Orthorhombic ZrTaSi2 from first principles

This crystal was derived from ZrTiSi2 (Pmn21; itself made from TiSi by substitution) by replacing Ti by Ta.

Method
PBE: plane-wave DFT (GPAW), gave the structure
PET-MAD-S 1.6: machine-learned potential, relaxed for itself

Computing times, on virtual CPUs of a shared server
Method | k-points | One run
PBE (GPAW) | 10×6×7 | 2.6 min on 6 CPUs
r2SCAN (VASP) | 10×6×7 | not given
PET-MAD-S 1.6 | n/a | under 1 s on 1 CPU
One run is the wall time to compute the 8-atom cell from scratch, at fixed geometry with those k-points, plus any analysis of its bands, orbitals and charges, which differs between methods.

The density of states is a broadened average over interpolated bands, and can be 20% or more from the value at the Fermi level itself.

Structure
The crystal is orthorhombic (Pmn21). Its primitive cell in JSON:
{"lattice_angstrom": [[3.7887, 0.0, 0.0], [0.0, 6.7497, 0.0], [0.0, 0.0, 5.1601]], "species": ["Si", "Si", "Si", "Si", "Ta", "Ta", "Zr", "Zr"], "fractional": [[0.0, 0.2165, 0.862], [0.5, 0.3031, 0.1389], [0.5, 0.7835, 0.362], [0.0, 0.6969, 0.6389], [0.5, 0.4268, 0.6255], [0.0, 0.5732, 0.1255], [0.0, 0.0753, 0.3735], [0.5, 0.9247, 0.8735]]}

Properties
Property | Method and value
Formation energy (eV/atom) | PBE gives −0.677, PET-MAD-S 1.6 gives −0.737
Volume per atom (Å³) | PBE gives 16.49, PET-MAD-S 1.6 gives 16.19
Bulk modulus (GPa) | PET-MAD-S 1.6 gives 166
Density of states within 0.4 eV of E_F (states/eV per atom) | PBE gives 0.45

It has no band gap in PBE, and the states at the Fermi level are mainly Ta d and Zr d.

Stability
At 0 K, PET-MAD-S 1.6 finds no imaginary vibration in a supercell of 64 atoms.